Relaxed structures: SnSi3O8

Biaxial strain was applied to SnSi3O8 in the (001) plane. Positive strain is tensile. Indices refer to the conventional cell of the ordered crystal (Immm). On the tetragonal axes of the simpler crystal in which Si and Sn aren't told apart, (001) is of the type {110}. The atoms and the rest of the lattice relaxed, so that the only stress is the imposed one.

SnSi3O8 (Immm), -1% biaxial strain in the (001) plane, relaxed in PBE (VASP):
{"group": "Immm", "cell": {"a": 5.632, "b": 6.055, "c": 6.348}, "sites": [["O", "4i", 0, 0, 0.18], ["O", "4j", 0, 0.5, 0.3164], ["O", "8n", 0.2216, 0.2971, 0], ["Si", "2d", 0, 0.5, 0], ["Si", "4e", 0.245, 0, 0], ["Sn", "2c", 0, 0, 0.5]]}

SnSi3O8 (Immm), -2% biaxial strain in the (001) plane, relaxed in PBE (VASP):
{"group": "Immm", "cell": {"a": 5.575, "b": 5.994, "c": 6.368}, "sites": [["O", "4i", 0, 0, 0.1806], ["O", "4j", 0, 0.5, 0.3168], ["O", "8n", 0.2212, 0.2966, 0], ["Si", "2d", 0, 0.5, 0], ["Si", "4e", 0.2451, 0, 0], ["Sn", "2c", 0, 0, 0.5]]}

SnSi3O8 (Immm), -3% biaxial strain in the (001) plane, relaxed in PBE (VASP):
{"group": "Immm", "cell": {"a": 5.518, "b": 5.932, "c": 6.389}, "sites": [["O", "4i", 0, 0, 0.1812], ["O", "4j", 0, 0.5, 0.3171], ["O", "8n", 0.2207, 0.2961, 0], ["Si", "2d", 0, 0.5, 0], ["Si", "4e", 0.2452, 0, 0], ["Sn", "2c", 0, 0, 0.5]]}

SnSi3O8 (Immm), -3% biaxial strain in the (001) plane, other dimensions held, relaxed in PBE (VASP):
{"group": "Immm", "cell": {"a": 5.518, "b": 5.932, "c": 6.33}, "sites": [["O", "4i", 0, 0, 0.1814], ["O", "4j", 0, 0.5, 0.3158], ["O", "8n", 0.221, 0.2957, 0], ["Si", "2d", 0, 0.5, 0], ["Si", "4e", 0.2453, 0, 0], ["Sn", "2c", 0, 0, 0.5]]}
